Trigonal Zn6TeSe5 from first principles

This crystal was modelled from MnTe (P63/mmc) by replacing 83.3% of the Te by Se in an ordered pattern, then replacing Mn by Zn.

Method
VASP relaxed the cell in PBE, with PBE PAW potentials (Zn, Se, Te), a 500 eV cutoff, Gaussian smearing of 0.1 eV. A copy was also relaxed with the machine-learned potential MACE-MPA-0.

Computing times, on virtual CPUs of a shared server
Method | k-points | One run
PBE (VASP) | 6×6×6 | 2.7 min on 2 CPUs
MACE-MPA-0 | n/a | under 1 s on 1 CPU
One run is the wall time to compute the 12-atom cell from scratch, at fixed geometry with those k-points, plus any analysis of its bands, orbitals and charges, which differs between methods.

A machine-learned potential finds that this structure, once disturbed, distorts and gains at least 127 meV per atom.

Structure
data_Zn6TeSe5
_symmetry_space_group_name_H-M 'R32'
_symmetry_Int_Tables_number 155
_cell_length_a 6.732
_cell_length_b 6.732
_cell_length_c 18.816
_cell_angle_alpha 90
_cell_angle_beta 90
_cell_angle_gamma 120
loop_
_atom_site_label
_atom_site_fract_x
_atom_site_fract_y
_atom_site_fract_z
Zn1 0.0185 0.3621 0.0841
Se1 0 0.6757 0.5
Se2 0 0 0.3227
Te1 0 0 0

Zn has 5 Se at 2.60 to 2.91 and 1 Te at 2.86 Å.

Stability
At 0 K, MACE-MPA-0 finds it unstable, with imaginary vibration at the zone centre (down to 27i cm⁻¹).

Properties
Property | Method and value
Formation energy (eV/atom) | PBE gives −0.340, MACE-MPA-0 gives −0.366
Volume per atom (Å³) | PBE gives 20.51, MACE-MPA-0 gives 20.26

It has no band gap in PBE.